Crystal record: Y4Ni3RuGa (Cm)

Y4Ni3RuGa was modelled from Y4Co4Ga (C2/m) by replacing Co by Ni, then replacing 25% of the Ni by Ru in an ordered pattern.

Structure relaxed by r2SCAN in our DFT code. Also run on that structure: the hybrid HSE06 (our DFT code). Relaxed separately: PBEsol (our DFT code) and the machine-learned potential MACE-MPA-0.

Computing times, on virtual CPUs of a shared AMD EPYC server
Method | k-points | One run
r2SCAN (our DFT code) | 8×8×4 | 2.7 min on 1 CPU
r2SCAN (VASP) | 8×8×4 | not given
PBEsol (our DFT code) | 8×8×4 | 1.9 min on 1 CPU
mBEEF (VASP) | 8×8×4 | not given
HSE06 (our DFT code) | 8×8×4 | 2.5 min on 8 CPUs
HSEsol (our DFT code) | 8×8×4 | 2.4 min on 8 CPUs
MACE-MPA-0 | n/a | under 1 s on 1 CPU
One run is the wall time to compute the 9-atom cell from scratch, at fixed geometry with those k-points, plus any analysis of its bands, orbitals and charges, which differs between methods.

The properties listed below are for a state with no moment on Ni. HSE06 tends to make a metal's bands too wide and its moments too large, so a GGA is often nearer to measurement. The density of states is a broadened average over interpolated bands, and can be 20% or more from the value at the Fermi level itself.

The crystal is monoclinic (Cm). Its primitive cell in extended XYZ format, in Å:
9
Lattice="5.1104 -2.0579 -0.1087 5.1104 2.0579 -0.1087 -2.8615 0 8.4151" pbc="T T T"
Ru 3.018 0 3.12
Ni 4.354 0 5.167
Ni 4.36 0 0.989
Ni 3.001 0 7.165
Ga 7.359 0 8.179
Y -0.001 0 3.188
Y 7.353 0 4.979
Y 0.065 0 7.005
Y 7.288 0 1.198

At 0 K, MACE-MPA-0 finds no imaginary vibration in a supercell of 36 atoms. Its r2SCAN energy of mixing from Y4Ni4Ga and Y4Ru4Ga in the C2/m structure is −19 meV/atom.

Property | r2SCAN | HSE06 | PBEsol | MACE-MPA-0
Formation energy (eV/atom) | −0.482 | n/a | −0.478 | −0.486
Volume per atom (Å³) | 19.52 | n/a | 18.94 | 20.02
Bulk modulus (GPa) | n/a | n/a | n/a | 83
Density of states within 0.4 eV of E_F (states/eV per atom) | 0.70 | 0.54 | 0.74 | n/a

It has no band gap in r2SCAN. It has none in HSE06 or HSEsol either.